Relaxed structures: SnGe3

Shear strain was applied to SnGe3 between [001] and [100]. The strain is the decrease of the right angle between them, in hundredths of a radian. Indices refer to the conventional cell of the ordered crystal (Cm). On the hexagonal axes of the simpler crystal in which Ge and Sn aren't told apart, [001] is of the type <0001> and [100] is of the type <10-10>. Only the atoms relaxed in the strained cells.

SnGe3 (Cm), +1.5% shear strain between [001] and [100], relaxed in PBEsol (GPAW):
{"group": "Cm", "cell": {"a": 21.656, "b": 4.153, "c": 6.845, "beta": 90.84}, "sites": [["Ge", "2a", 0.0575, 0.5, 0.5627], ["Ge", "2a", 0.0608, 0.5, 0.9312], ["Ge", "2a", 0.108, 0, 0.4314], ["Ge", "2a", 0.1102, 0, 0.0628], ["Ge", "2a", 0.2143, 0, 0.9275], ["Ge", "2a", 0.2143, 0, 0.5681], ["Ge", "2a", 0.3904, 0.5, 0.9273], ["Ge", "2a", 0.3949, 0.5, 0.5685], ["Ge", "2a", 0.4477, 0, 0.4549], ["Sn", "2a", 0.2763, 0.5, 0.0459], ["Sn", "2a", 0.2777, 0.5, 0.4519], ["Sn", "2a", 0.4479, 0, 0.0679]]}

SnGe3 (Cm), +3% shear strain between [001] and [100], relaxed in PBEsol (GPAW):
{"group": "Cm", "cell": {"a": 21.658, "b": 4.153, "c": 6.845, "beta": 91.69}, "sites": [["Ge", "2a", 0.0575, 0.5, 0.5624], ["Ge", "2a", 0.0608, 0.5, 0.931], ["Ge", "2a", 0.1077, 0, 0.4311], ["Ge", "2a", 0.1105, 0, 0.0627], ["Ge", "2a", 0.2142, 0, 0.9279], ["Ge", "2a", 0.2143, 0, 0.5685], ["Ge", "2a", 0.3904, 0.5, 0.927], ["Ge", "2a", 0.3949, 0.5, 0.5685], ["Ge", "2a", 0.4474, 0, 0.4549], ["Sn", "2a", 0.2767, 0.5, 0.0461], ["Sn", "2a", 0.2773, 0.5, 0.452], ["Sn", "2a", 0.4483, 0, 0.068]]}

SnGe3 (Cm), +4.5% shear strain between [001] and [100], relaxed in PBEsol (GPAW):
{"group": "Cm", "cell": {"a": 21.661, "b": 4.153, "c": 6.846, "beta": 92.55}, "sites": [["Ge", "2a", 0.0575, 0.5, 0.5621], ["Ge", "2a", 0.0607, 0.5, 0.9308], ["Ge", "2a", 0.1073, 0, 0.4307], ["Ge", "2a", 0.1108, 0, 0.0626], ["Ge", "2a", 0.2142, 0, 0.9283], ["Ge", "2a", 0.2144, 0, 0.569], ["Ge", "2a", 0.3904, 0.5, 0.9268], ["Ge", "2a", 0.3949, 0.5, 0.5684], ["Ge", "2a", 0.447, 0, 0.4548], ["Sn", "2a", 0.2769, 0.5, 0.4522], ["Sn", "2a", 0.2772, 0.5, 0.0463], ["Sn", "2a", 0.4487, 0, 0.0681]]}
